Relaxed structures: InGaO3

In InGaO3, one Ga atom in 6 (4-fold site) was replaced by Al or Hg. All runs used one cell of 30 atoms, in which the atoms and the lattice relaxed.

InGaO3 (P1), relaxed in PBE (VASP):
30
Lattice="-6.4462 3.2258 -0.0004 4.7382 1.6127 6.0269 1.7076 4.8381 -6.0263" pbc="T T T"
In 0.126 4.839 -4.537
Ga -3.227 6.451 -4.199
O 2.099 4.838 -4.053
O -1.873 4.838 -3.993
O -0.023 3.225 -2.238
O -0.024 6.451 -2.238
O -3.143 6.451 -2.077
O 3.303 6.451 -2.076
In -1.616 4.838 -1.834
In -1.616 8.064 -1.834
Ga 1.594 3.225 -1.193
Ga 1.594 6.451 -1.193
O -4.848 4.838 -0.189
O 1.598 4.838 -0.188
O 1.597 8.064 -0.188
O -1.596 1.613 0.207
O -1.596 4.839 0.207
O 4.85 4.839 0.208
In -1.581 3.226 1.489
In -1.581 6.452 1.489
Ga 1.511 1.613 1.828
Ga 1.511 4.838 1.828
O -3.581 3.226 2.033
O 0.391 3.225 1.973
O 2.865 3.226 2.034
O 0.391 6.451 1.973
O -1.731 4.838 3.788
O 1.595 4.838 3.95
In 3.122 3.225 4.193
Ga -0.114 4.838 4.833

Al substituting for Ga (4-fold site) in InGaO3 (P1), 1 in 6, relaxed in PBE (VASP):
30
Lattice="-6.4542 3.2125 0.0033 4.7402 1.6052 5.9841 1.7126 4.8171 -5.9874" pbc="T T T"
In 0.137 4.815 -4.472
Ga -3.217 6.414 -4.194
O 2.121 4.803 -4.056
O -1.871 4.825 -3.965
O -0.018 3.212 -2.25
O 0.044 6.422 -2.198
O -3.138 6.424 -2.052
O 3.241 6.417 -2.043
In -1.609 4.825 -1.807
In -1.632 8.029 -1.809
Ga 1.598 3.228 -1.193
Al 1.601 6.422 -1.2
O -4.861 4.819 -0.195
O 1.594 4.877 -0.235
O 1.598 7.968 -0.239
O -1.59 1.604 0.223
O -1.594 4.823 0.227
O 4.85 4.814 0.221
In -1.582 3.214 1.512
In -1.583 6.425 1.526
Ga 1.507 1.606 1.809
Ga 1.516 4.827 1.791
O 0.399 3.224 1.942
O -3.587 3.208 2.024
O 2.857 3.208 2.016
O 0.397 6.424 1.968
O -1.748 4.817 3.749
O 1.594 4.823 3.932
In 3.078 3.203 4.174
Ga -0.123 4.802 4.797

Hg substituting for Ga (4-fold site) in InGaO3 (P1), 1 in 6, spin-polarized, relaxed in PBE (VASP):
30
Lattice="-6.5709 3.2642 -0.0559 4.8761 1.6191 5.9787 1.7155 4.9499 -5.9711" pbc="T T T"
In 0.088 5.002 -4.471
Ga -3.345 6.583 -4.168
O -1.961 4.875 -4.023
O 2.093 5.018 -3.893
O -0.335 6.517 -2.449
O -0.032 3.261 -2.266
O -3.256 6.572 -2.109
O 3.648 6.607 -2.084
In -1.779 4.904 -1.855
In -1.665 8.178 -1.862
Hg 1.585 6.543 -1.412
Ga 1.577 3.227 -1.201
O -4.947 4.891 -0.257
O 1.57 4.704 -0.092
O 1.59 8.388 -0.102
O -1.555 1.681 0.223
O -1.57 4.925 0.181
O 5.049 4.968 0.24
In -1.547 6.586 1.436
In -1.575 3.321 1.501
Ga 1.647 1.638 1.798
Ga 1.581 4.885 1.822
O -3.649 3.291 1.921
O 0.429 3.211 2.039
O 2.985 3.273 1.988
O 0.432 6.544 1.957
O -1.66 4.852 3.635
O 1.672 4.869 3.899
In 3.318 3.283 4.153
Ga -0.078 4.901 4.729
